Crystal record: V2RhO5 (Cmcm)

The starting structure is that of Fe2TiO5 (Cmcm), with Fe replaced by V, and Ti replaced by Rh.

VASP relaxed the atoms and the lattice in PBE+U, with PBE PAW potentials (O, V_pv, Rh_pv), a 520 eV cutoff, Gaussian smearing of 0.05 eV, U = 3.25 eV on V d and 6×6×2 k-points along the computed cell's own vectors. r2SCAN was run once at that geometry, with no U, from the same starting spins. The spins are collinear and spin–orbit coupling is left out, so no moment has an orbital part. An atom's moment is the part within a sphere round it, so the atoms' moments needn't add up to the cell's. In a test, such moments on V to Ni lay typically 0.2 to 0.4 μB from measured ordered moments. In a test, a search of spin orders like the one below ended with antiparallel spins for three in four known antiferromagnets, and with parallel ones for seven in eight ferromagnets.

Computing times, on virtual CPUs of a shared Intel Xeon server
Method | k-points | Work | Runs | Total CPU time
PBE+U (VASP) | 6×6×2 | 1 cell of 16 atoms, relaxed | 8 | 1.9 h
r2SCAN (VASP) | 6×6×2 | 1 cell of 16 atoms, fixed geometry | 1 | 34 min
A total includes any relaxation, mostly from another method's geometry, and further runs for band edges, spin states, other properties or references, whose cells and meshes can differ.

In a metal, r2SCAN tends to overstate moments. The PBE+U formation energy is against the pure elements, each relaxed by the same method but with no U on V. It includes the fitted corrections of Wang et al. (2021) that the Materials Project uses: −0.687 eV for each O and −1.700 eV for each V. In a test on known compounds, such values lay typically 0.05 eV per atom from measured enthalpies, and over 0.18 in one case of ten. It doesn't show whether the crystal is stable against other compounds.

The crystal is orthorhombic (Cmcm). Its 16-atom cell in JSON:
{"lattice_angstrom": [[1.9279, -4.9389, 0.0], [1.9279, 4.9389, 0.0], [0.0, 0.0, 10.0652]], "species": ["O", "O", "O", "O", "O", "O", "O", "O", "O", "O", "V", "V", "V", "V", "Rh", "Rh"], "fractional": [[0.6894, 0.3106, 0.5743], [0.3106, 0.6894, 0.4257], [0.3106, 0.6894, 0.0743], [0.6894, 0.3106, 0.9257], [0.9494, 0.0506, 0.6111], [0.0506, 0.9494, 0.3889], [0.2478, 0.7522, 0.75], [0.7522, 0.2478, 0.25], [0.0506, 0.9494, 0.1111], [0.9494, 0.0506, 0.8889], [0.8609, 0.1391, 0.4385], [0.1391, 0.8609, 0.5615], [0.1391, 0.8609, 0.9385], [0.8609, 0.1391, 0.0615], [0.8123, 0.1877, 0.75], [0.1877, 0.8123, 0.25]]}

Spin moments in μB, in the same order of atoms:
PBE+U: −0.02 −0.02 −0.02 −0.02 −0.11 −0.11 0.00 0.00 −0.11 −0.11 1.72 1.72 1.72 1.72 −0.03 −0.03
r2SCAN: −0.02 −0.02 −0.02 −0.02 −0.12 −0.12 −0.03 −0.03 −0.12 −0.12 1.60 1.60 1.60 1.60 −0.05 −0.05

Net spin moment of the 16-atom cell: PBE+U gives 6.62 μB, r2SCAN gives 6.07 μB
Formation energy: PBE+U gives −2.015 eV/atom
Volume: PBE+U gives 11.98 Å³ per atom

In PBE+U the state given has parallel spins, and no gap or one of under 0.1 eV. Its spins started with sizes of 3 μB on V and 1 μB on Rh. The crystal was first relaxed from a start with parallel spins, and two other patterns of signs were then tried at that geometry. The first state is the one given. The nearest other had antiparallel spins that cancel, and lay 1 meV per atom of V above it. So small a difference leaves the true order open. The relaxation kept the symmetry of the atoms and their starting spins. Any distortions of under 0.02 Å were then averaged out. r2SCAN reached another spin state than PBE+U did.